Relaxed structures: HfZr3Ti2N6

The amount of O in HfZr3Ti2N6 was varied, by putting it in place of one N atom (site 5 of 6) in cells of 24 and 12 atoms. In each cell the atoms and the lattice relaxed.

O substituting for N (site 5 of 6) in HfZr3Ti2N6 (Amm2), 8.33% O, relaxed in r2SCAN (VASP):
24
Lattice="4.4794 -4.4834 -0.0011 4.4794 4.4834 -0.0011 -2.2413 0 6.7458" pbc="T T T"
N 2.249 0 0.028
N 6.713 0 0.026
N 4.479 -2.23 0.051
N 4.479 2.23 0.051
Hf 4.479 -2.309 2.169
N 2.239 -2.244 2.227
N -0.002 0 2.218
Zr 2.191 0 2.182
O 4.48 0 2.23
Zr 6.766 0 2.167
N 2.239 2.244 2.227
Hf 4.479 2.309 2.169
N 4.478 -2.231 4.459
N 2.247 0 4.493
N 6.708 0 4.497
N 4.478 2.231 4.459
Zr 2.238 -2.242 4.601
Zr 0.001 0 4.608
Zr 2.238 2.242 4.601
Zr 4.476 0 4.656
Ti 2.235 0 6.638
Ti -0.001 -2.232 6.728
Ti 6.722 0 6.71
Ti -0.001 2.232 6.728

O substituting for N (site 5 of 6) in HfZr3Ti2N6 (Amm2), 8.33% O, relaxed in PBE (VASP):
24
Lattice="4.4938 -4.4971 -0.0016 4.4938 4.4971 -0.0016 -2.2493 0 6.7564" pbc="T T T"
N 4.494 -2.236 0.041
N 2.258 0 0.025
N 6.733 0 0.022
N 4.494 2.236 0.041
N 2.246 -2.251 2.224
Hf 4.493 -2.313 2.176
N -0.002 0 2.215
Zr 2.195 0 2.195
O 4.495 0 2.226
Zr 6.79 0 2.175
N 2.246 2.251 2.224
Hf 4.493 2.313 2.176
N 4.492 -2.237 4.482
N 2.254 0 4.514
N 6.728 0 4.515
N 4.492 2.237 4.482
Zr 2.245 -2.25 4.596
Zr -0.001 0 4.603
Zr 2.245 2.25 4.596
Zr 4.491 0 4.658
Ti 2.239 0 6.643
Ti -0.002 -2.234 6.744
Ti 6.744 0 6.723
Ti -0.002 2.234 6.744

O substituting for N (site 5 of 6) in HfZr3Ti2N6 (Amm2), 16.7% O, relaxed in r2SCAN (VASP):
12
Lattice="-4.4765 0 0 0 -4.4805 0 2.2382 0 6.7532" pbc="T T T"
N -2.238 0 0.042
N 0 -2.24 0.058
N -2.238 -2.24 2.238
Hf 0 -2.24 2.166
Zr -2.238 0 2.178
O 0 0 2.225
N 0 -2.24 4.448
N -2.238 0 4.486
Zr -2.238 -2.24 4.611
Zr 0 0 4.675
Ti -2.238 0 6.646
Ti 0 -2.24 6.749

O substituting for N (site 5 of 6) in HfZr3Ti2N6 (Amm2), 16.7% O, relaxed in PBE (VASP):
12
Lattice="-4.4931 0 0 0 -4.4958 0 2.2465 0 6.7601" pbc="T T T"
Ti -2.247 -2.248 0.007
N 0 -2.248 0.045
N -2.247 0 0.037
N -2.247 -2.248 2.233
Hf 0 -2.248 2.172
Zr -2.247 0 2.192
O 0 0 2.215
N 0 -2.248 4.475
N -2.247 0 4.509
Zr -2.247 -2.248 4.599
Zr 0 0 4.668
Ti -2.247 0 6.648
